Relaxed structures: Ge3Si

In Ge3Si, one Ge atom in 18 (site 1 of 9) was replaced by Al or Ga. All runs used one cell of 24 atoms, in which the atoms and the lattice relaxed.

Ge3Si (P1), relaxed in r2SCAN (VASP):
24
Lattice="-2.2902 -3.9653 6.4783 2.2911 -3.9658 -6.4783 10.2887 -1.9839 -0.0069" pbc="T T T"
Ge 2.293 -3.966 -6.446
Si 4.568 -3.966 -5.667
Ge 8.005 -5.95 -3.248
Ge 4.543 -3.965 -3.249
Si 3.426 -5.948 -2.438
Ge 10.306 -5.948 -2.43
Ge 6.854 -3.967 -2.429
Ge 6.897 -7.933 0.01
Ge 3.388 -5.949 -0.021
Ge 0.003 -3.966 0.033
Ge 6.897 -3.967 0.01
Ge 3.387 -1.983 -0.021
Si 9.162 -7.933 0.811
Ge 5.709 -5.95 0.796
Si 2.277 -3.966 0.812
Si 9.162 -3.967 0.811
Ge 5.709 -1.984 0.796
Ge 5.714 -5.95 3.23
Ge -1.113 -5.947 3.218
Ge 2.253 -3.965 3.229
Ge -1.114 -1.981 3.218
Si 1.136 -5.948 4.04
Ge 8.015 -5.948 4.049
Ge 4.563 -3.967 4.049

Al substituting for Ge (site 1 of 9) in Ge3Si (P1), 1 in 18, relaxed in r2SCAN (VASP):
24
Lattice="-2.275 -3.9792 6.4604 2.2785 -3.9794 -6.4593 10.3378 -1.9941 0.0327" pbc="T T T"
Al 2.297 -3.979 -6.401
Si 4.595 -3.987 -5.635
Ge 8.048 -5.971 -3.204
Ge 4.572 -3.983 -3.222
Si 3.425 -5.969 -2.427
Ge 10.357 -5.973 -2.389
Ge 6.877 -3.981 -2.389
Si 3.43 -1.994 -2.424
Ge 6.93 -7.944 0.049
Ge 3.395 -5.974 -0.005
Ge -0.007 -3.976 0.048
Ge 3.426 -1.991 0.003
Ge 6.953 -3.999 0.057
Si 9.191 -7.945 0.829
Ge 5.703 -5.96 0.791
Si 2.284 -3.979 0.81
Si 9.201 -3.998 0.835
Ge 5.751 -2.003 0.807
Ge 5.771 -5.973 3.236
Ge -1.108 -5.948 3.202
Ge 2.274 -3.98 3.233
Ge -1.112 -2.009 3.201
Ge 8.048 -5.972 4.086
Ge 4.594 -3.983 4.053

Al substituting for Ge (site 1 of 9) in Ge3Si (P1), 1 in 18, relaxed in PBE (GPAW):
24
Lattice="-2.3068 -4.0336 6.5484 2.3104 -4.0337 -6.5472 10.4775 -2.0214 0.0313" pbc="T T T"
Al 2.328 -4.032 -6.478
Si 4.648 -4.04 -5.717
Ge 4.631 -4.036 -3.271
Ge 8.157 -6.052 -3.248
Si 3.471 -6.048 -2.463
Ge 10.498 -6.056 -2.423
Ge 6.969 -4.034 -2.422
Ge 3.439 -6.056 -0.008
Ge 3.464 -2.016 -0.001
Ge 7.029 -8.054 0.05
Ge 7.053 -4.053 0.06
Ge -0.009 -4.032 0.052
Si 9.321 -8.061 0.836
Ge 5.782 -6.042 0.802
Si 2.313 -4.033 0.82
Si 9.334 -4.046 0.842
Ge 5.825 -2.031 0.816
Ge -1.124 -6.029 3.242
Ge -1.126 -2.039 3.24
Ge 5.855 -6.055 3.282
Ge 2.299 -4.034 3.274
Si 1.166 -6.055 4.087
Ge 4.653 -4.039 4.107
Ge 8.162 -6.053 4.152

Ga substituting for Ge (site 1 of 9) in Ge3Si (P1), 1 in 18, relaxed in r2SCAN (VASP):
24
Lattice="-2.2726 -3.9725 6.4512 2.2756 -3.9722 -6.45 10.3199 -1.99 0.0306" pbc="T T T"
Ga 2.291 -3.97 -6.383
Si 4.557 -3.976 -5.64
Ge 8.032 -5.961 -3.201
Ge 4.561 -3.975 -3.226
Si 3.421 -5.957 -2.424
Ge 10.337 -5.964 -2.386
Ge 6.864 -3.973 -2.391
Si 3.423 -1.991 -2.423
Ge 6.925 -7.935 0.048
Ge 3.39 -5.966 -0.005
Ge -0.01 -3.969 0.049
Ge 3.41 -1.982 0.001
Ge 6.941 -3.986 0.054
Si 9.189 -7.953 0.821
Ge 5.703 -5.953 0.795
Si 2.28 -3.972 0.806
Si 9.196 -3.967 0.823
Ge 5.734 -1.996 0.805
Ge 5.768 -5.963 3.238
Ge -1.107 -5.942 3.198
Ge 2.269 -3.973 3.226
Ge -1.109 -2.004 3.195
Ge 4.585 -3.979 4.047
Ge 8.042 -5.961 4.098

Ga substituting for Ge (site 1 of 9) in Ge3Si (P1), 1 in 18, relaxed in PBE (GPAW):
24
Lattice="-2.3059 -4.0293 6.5438 2.3091 -4.0298 -6.5429 10.4688 -2.0189 0.0299" pbc="T T T"
Ga 2.327 -4.03 -6.47
Si 4.633 -4.034 -5.718
Ge 4.625 -4.031 -3.273
Ge 8.148 -6.046 -3.249
Si 3.468 -6.042 -2.462
Ge 10.488 -6.05 -2.423
Ge 6.962 -4.03 -2.424
Ge 7.027 -8.048 0.048
Ge 3.436 -6.05 -0.008
Ge 3.458 -2.012 -0.002
Ge -0.009 -4.028 0.051
Ge 7.047 -4.046 0.056
Si 9.319 -8.061 0.833
Ge 5.782 -6.038 0.803
Si 2.312 -4.029 0.818
Si 9.329 -4.033 0.838
Ge 5.819 -2.027 0.814
Ge -1.123 -6.025 3.24
Ge -1.125 -2.035 3.239
Ge 5.85 -6.049 3.282
Ge 2.297 -4.03 3.271
Si 1.164 -6.049 4.084
Ge 4.649 -4.035 4.104
Ge 8.157 -6.047 4.156
